Relaxed structures: InSn

Films of InSn with (110) faces were cut to different thicknesses. Each has the bulk's composition, and bare surfaces. Indices refer to the conventional cell of the ordered crystal (P4/mmm). On the cubic axes of the simpler crystal in which Sn and In aren't told apart, (110) is of the type {100}. The in-plane lattice was held at the bulk's, and all atoms relaxed.

InSn (P4/mmm), relaxed in PBE (Quantum ESPRESSO):
{"group": "P4/mmm", "cell": {"a": 3.195, "c": 5.476}, "sites": [["In", "1d", 0.5, 0.5, 0.5], ["Sn", "1a", 0, 0, 0]]}

InSn (P4/mmm), relaxed in r2SCAN (our DFT code):
{"group": "P4/mmm", "cell": {"a": 3.147, "c": 5.477}, "sites": [["In", "1d", 0.5, 0.5, 0.5], ["Sn", "1a", 0, 0, 0]]}

The (110) surface of InSn (P4/mmm), 4.7 Å film, relaxed in PBE (Quantum ESPRESSO):
4
Lattice="5.4758 0 0 0 4.5182 0 0 0 15.3409" pbc="T T F"
In 2.738 0 6.233
Sn 0 2.259 6.673
Sn 0 0 8.668
In 2.738 2.259 9.108

The (110) surface of InSn (P4/mmm), 4.7 Å film, relaxed in r2SCAN (our DFT code):
4
Lattice="5.4773 0 0 0 4.4501 0 0 0 15.3409" pbc="T T F"
In 2.739 0 6.258
Sn 0 2.225 6.686
Sn 0 0 8.655
In 2.739 2.225 9.083

The (110) surface of InSn (P4/mmm), 7.0 Å film, relaxed in PBE (Quantum ESPRESSO):
6
Lattice="5.4758 0 0 0 4.5182 0 0 0 17.6819" pbc="T T F"
In 2.738 0 6.539
Sn 0 2.259 6.742
Sn 0 0 8.841
In 2.738 2.259 8.841
Sn 0 2.259 10.94
In 2.738 0 11.143

The (110) surface of InSn (P4/mmm), 7.0 Å film, relaxed in r2SCAN (our DFT code):
6
Lattice="5.4773 0 0 0 4.4501 0 0 0 17.6819" pbc="T T F"
In 2.739 0 6.59
Sn 0 2.225 6.746
Sn 0 0 8.841
In 2.739 2.225 8.841
Sn 0 2.225 10.936
In 2.739 0 11.092

The (110) surface of InSn (P4/mmm), 9.4 Å film, relaxed in PBE (Quantum ESPRESSO):
8
Lattice="5.4758 0 0 0 4.5182 0 0 0 20.0228" pbc="T T F"
In 2.738 0 6.55
Sn 0 2.259 6.683
Sn 0 0 8.826
In 2.738 2.259 8.89
In 2.738 0 11.132
Sn 0 2.259 11.197
Sn 0 0 13.34
In 2.738 2.259 13.473

The (110) surface of InSn (P4/mmm), 9.4 Å film, relaxed in r2SCAN (our DFT code):
8
Lattice="5.4773 0 0 0 4.4501 0 0 0 20.0228" pbc="T T F"
In 2.739 0 6.608
Sn 0 2.225 6.726
Sn 0 0 8.817
In 2.739 2.225 8.906
In 2.739 0 11.116
Sn 0 2.225 11.206
Sn 0 0 13.297
In 2.739 2.225 13.415

The (110) surface of InSn (P4/mmm), 11.7 Å film, relaxed in PBE (Quantum ESPRESSO):
10
Lattice="5.4758 0 0 0 4.5182 0 0 0 22.3637" pbc="T T F"
In 2.738 0 6.482
Sn 0 2.259 6.852
Sn 0 0 8.905
In 2.738 2.259 8.88
In 2.738 0 11.182
Sn 0 2.259 11.182
Sn 0 0 13.459
In 2.738 2.259 13.484
Sn 0 2.259 15.512
In 2.738 0 15.882

The (110) surface of InSn (P4/mmm), 11.7 Å film, relaxed in r2SCAN (our DFT code):
10
Lattice="5.4773 0 0 0 4.4501 0 0 0 22.3637" pbc="T T F"
In 2.739 0 6.562
Sn 0 2.225 6.906
Sn 0 0 8.922
In 2.739 2.225 8.906
In 2.739 0 11.182
Sn 0 2.225 11.182
Sn 0 0 13.442
In 2.739 2.225 13.457
Sn 0 2.225 15.458
In 2.739 0 15.802
